Trigonal LiLaCu2P2 from first principles

This crystal was built from LiYCu2P2 (P-3m1) by replacing Y by La.

VASP relaxed the cell in r2SCAN, with PBE PAW potentials (Li_sv, P, Cu, La), a 520 eV cutoff, Gaussian smearing of 0.1 eV. A copy was also relaxed with PBEsol (Quantum ESPRESSO), the machine-learned potential PET-MAD-S 1.6 and AM05 (VASP).

Computing times, on virtual CPUs of a shared Intel Xeon server
Method | k-points | One run
r2SCAN (VASP) | 11×11×6 | not given
r2SCAN (GPAW) | 11×11×6 | 7.6 min on 4 CPUs
PBEsol (Quantum ESPRESSO) | 11×11×6 | not given
AM05 (VASP) | 11×11×6 | not given
mBEEF (VASP) | 11×11×6 | not given
HSE06 (VASP) | 10×10×6 | not given
PET-MAD-S 1.6 | n/a | under 1 s on 1 CPU
One run is the wall time to compute the 6-atom cell from scratch, at fixed geometry with those k-points, plus any analysis of its bands, orbitals and charges, which differs between methods. HSE06 (VASP) takes its exact exchange from every second k-point along each axis.

The formation energy's elemental references include orthorhombic P. The density of states is a broadened average over interpolated bands, and can be 20% or more from the value at the Fermi level itself.

The crystal is trigonal (P-3m1). Its primitive cell in extended XYZ format, in Å:
6
Lattice="4.0427 0 0 -2.0214 3.5011 0 0 0 6.8557" pbc="T T T"
Li 0 0 0
P 0 2.334 5.323
P 2.021 1.167 1.533
Cu 0 2.334 1.053
Cu 2.021 1.167 5.803
La 0 0 3.428

Method | Formation energy (eV/atom) | Volume per atom (Å³) | Bulk modulus (GPa) | Density of states within 0.4 eV of E_F (states/eV per atom)
r2SCAN | −0.931 | 16.17 | n/a | 0.08
PBEsol | −0.858 | 15.60 | n/a | 0.11
PET-MAD-S 1.6 | −0.907 | 16.15 | 87 | n/a
AM05 | −0.840 | 15.63 | n/a | 0.11

It has no band gap in r2SCAN, and the states at the Fermi level are mainly Cu d and P p. It has none in HSE06 either.

At 0 K, PET-MAD-S 1.6 finds no imaginary vibration in a supercell of 48 atoms.